Computed properties of Cr3Cu (Cmmm)

Cr3Cu was modelled from V3Cu (Cmmm) by replacing V by Cr.

The geometry is from r2SCAN (our DFT code, 500 eV cutoff) under symmetry constraints. Single-point runs followed with RPA@r2SCAN (VASP). Values from PBEsol (our DFT code) follow a separate relaxation.

Computing times, on virtual CPUs of a shared AMD EPYC server
Method | k-points | One run
r2SCAN (our DFT code) | 16×16×5 | 56 s on 1 CPU
PBEsol (our DFT code) | 16×16×5 | 50 s on 1 CPU
r2SCAN+rVV10 (our DFT code) | 16×16×5 | 28 s on 1 CPU
RPA@r2SCAN (VASP) | n/a | not given
One run is the wall time to compute the 4-atom cell from scratch, at fixed geometry with those k-points, plus any analysis of its bands, orbitals and charges, which differs between methods. The RPA's time for a cell covers about twenty starts of its program, on the primitive cell and several k-meshes, which count as one run.

The properties listed below are for a state with no moment on Cr. The RPA's numerical error is about 5 meV per atom in a crystal with a clear gap and 15 in one without, or at times three times that, so it doesn't resolve smaller differences. Its formation energies count from magnetic elements whose own energies can be 0.1 to 0.2 eV per atom off. The density of states is a broadened average over interpolated bands, and can be 20% or more from the value at the Fermi level itself.

The crystal is orthorhombic (Cmmm). Its primitive cell in JSON:
{"lattice_angstrom": [[1.4332, -1.9482, 0.0], [1.4332, 1.9482, 0.0], [0.0, 0.0, 8.1544]], "species": ["Cr", "Cr", "Cr", "Cu"], "fractional": [[0.0, 0.0, 0.0], [0.5, 0.5, 0.2444], [0.5, 0.5, 0.7556], [0.0, 0.0, 0.5]]}

At 0 K, PBEsol finds no imaginary vibration at the zone centre. In r2SCAN it is unstable against its elements.

Formation energy (eV/atom): r2SCAN gives 0.362, PBEsol gives 0.158, RPA@r2SCAN gives 0.143
Volume per atom (Å³): r2SCAN gives 11.38, PBEsol gives 11.23
Bulk modulus (GPa): r2SCAN gives 241, PBEsol gives 244
Density of states at E_F (states/eV per atom): r2SCAN gives 0.77, PBEsol gives 0.82
Shear modulus (GPa): r2SCAN gives 94, PBEsol gives 86

It has no band gap in r2SCAN, and the states at the Fermi level are mainly Cr d. The machine-learned potential SevenNet-0 disagrees on the shear modulus, giving 43 GPa.